V2Ru3In (P4/mmm)

This crystal was derived from V2Ru3Zn (P4/mmm) by replacing Zn by In.

The geometry is from r2SCAN (our DFT code, 500 eV cutoff) under symmetry constraints. Values from the hybrid HSE06 (our DFT code) follow a separate relaxation.

Computing times, on virtual CPUs of a shared AMD EPYC server
Method | k-points | One run
r2SCAN (our DFT code) | 13×13×5 | 38 s on 1 CPU
r2SCAN+rVV10 (VASP) | 13×13×5 | not given
OFR2 (VASP) | 13×13×5 | not given
HSE06 (our DFT code) | 11×11×4 | 32 s on 6 CPUs
One run is the wall time to compute the 6-atom cell from scratch, at fixed geometry with those k-points, plus any analysis of its bands, orbitals and charges, which differs between methods.

The plasma energy is the unscreened one, from the bands' slopes on the Fermi surface, which was sampled on a fine grid of its own, and not on the k-mesh. It is not the plasmon's energy, which is shifted by transitions between bands. Among metals that have been measured, Drude fits to optical data mostly come within 10% of such values for simple and noble metals. They are up to about 40% lower for transition metals and their compounds, and lower still for strongly correlated ones. The mean over directions is a root mean square, and can be far from the value in any one direction: here the values in the basal plane and along c differ by a factor of up to 2.3. The resistivity is only the part that phonons cause in a perfect, ordered crystal, by the Boltzmann equation with harmonic phonons and no thermal expansion. In tests, half of 74 compounds measured 1.1 to 2 times r2SCAN's value, or 1.2 to 2.1 times PBEsol's, in part from their defects. A quarter measured more, carbides often several times as much, and a few about a third less than was computed. With a mean free path under about 3 nm a real metal's resistivity begins to saturate. That is left out, and may be why PBEsol puts titanium's and vanadium's about 25% high. Vanadium's is 60% high in r2SCAN, which makes its coupling too strong. The mean over directions is the inverse of the mean conductivity, and is near a polycrystal's value. HSE06 tends to make a metal's bands too wide and its moments too large, so a GGA is often nearer to measurement.

The crystal is tetragonal, P4/mmm (No. 123), with a = 3.005 Å, c = 9.614 Å. Its sites are V 2g (0, 0, 0.159); In 1b (0, 0, 1/2); Ru 1c (1/2, 1/2, 0), 2h (1/2, 1/2, 0.298).

At 0 K, r2SCAN finds no imaginary vibration in a supercell of 192 atoms.

Formation energy (eV/atom): r2SCAN gives −0.304, HSE06 gives −0.417
Volume per atom (Å³): r2SCAN gives 14.47, HSE06 gives 14.42
Resistivity from phonons at 300 K (mean over directions), in μΩ cm: r2SCAN gives 111.0
Drude plasma energy (mean over directions), in eV: r2SCAN gives 3.49

It has no band gap in r2SCAN, and the states at the Fermi level are mainly V d and Ru d. It has none in HSE06 either. PBEsol in our DFT code disagrees on the resistivity from phonons at 300 K (mean over directions), giving 76.5 μΩ cm.